Computed properties of C18H10Cl2Sb2O4 (P21/c)

C18H10Cl2Sb2O4 was modelled from C18H10Cl2N2O4 (P21) by replacing N by Sb.

r2SCAN+D3(BJ): meta-GGA DFT (our DFT code), gave the structure
rVV10: plane-wave DFT (our DFT code), relaxed for itself

Computing times, on virtual CPUs of a shared AMD EPYC server
Method | k-points | One run
r2SCAN+D3(BJ) (our DFT code) | 3×9×2 | 2.7 min on 4 CPUs
rVV10 (our DFT code) | 3×9×2 | 2 min on 2 CPUs
TASK (VASP) | 3×9×2 | not given
r2SCAN+rVV10 (VASP) | 3×9×2 | not given
HISS+SOC (our DFT code) | 2×5×1 | 8.2 min on 16 CPUs
HSE06+D3(BJ) (VASP) | 4×10×2 | not given
HSE06+D3(BJ) (our DFT code) | 3×9×2 | 1.7 min on 16 CPUs
One run is the wall time to compute the 72-atom cell from scratch, at fixed geometry with those k-points, plus any analysis of its bands, orbitals and charges, which differs between methods. HSE06+D3(BJ) (VASP) takes its exact exchange from every second k-point along each axis.

An atom moved by 2.6 Å as the cell relaxed, so its bonds may not be those that it was built with. The cell's proportions changed by 35% as it relaxed. The formation energy's elemental references include diamond-cubic C. The density of states is a broadened average over interpolated bands, and can be 20% or more from the value at the Fermi level itself.

Method | Formation energy (eV/atom) | Volume per atom (Å³) | Bulk modulus (GPa) | Density of states within 0.4 eV of E_F (states/eV per atom)
r2SCAN+D3(BJ) | −0.136 | 11.72 | n/a | 0.06
rVV10 | −0.175 | 11.80 | 17 | 0.06

It has no band gap in r2SCAN+D3(BJ), and the states at the Fermi level are mainly C p and O p. It has none in HSE06+D3(BJ) either.

At 0 K, r2SCAN+D3(BJ) finds no imaginary vibration at the zone centre.

data_C18H10Cl2Sb2O4
_symmetry_space_group_name_H-M 'P21/c'
_symmetry_Int_Tables_number 14
_cell_length_a 14.994
_cell_length_b 3.44
_cell_length_c 17.85
_cell_angle_alpha 90
_cell_angle_beta 113.51
_cell_angle_gamma 90
loop_
_atom_site_label
_atom_site_fract_x
_atom_site_fract_y
_atom_site_fract_z
H1 0.0254 0.9248 0.221
H2 0.1945 0.0636 0.3144
H3 0.2717 0.2134 0.1107
H4 0.3171 0.218 0.2588
H5 0.7032 0.215 0.0246
C1 0.079 0.9881 0.196
C2 0.5797 0.2963 0.0604
C3 0.4186 0.5664 0.0182
C4 0.121 0.0703 0.0799
C5 0.4948 0.3792 0.0762
C6 0.0508 0.9915 0.1112
C7 0.1741 0.0662 0.249
C8 0.2167 0.1483 0.134
C9 0.2432 0.1494 0.2179
Sb1 0.1021 0.4283 0.4551
O1 0.6511 0.1084 0.1055
O2 0.3365 0.6469 0.0262
Cl1 0.4926 0.2345 0.1672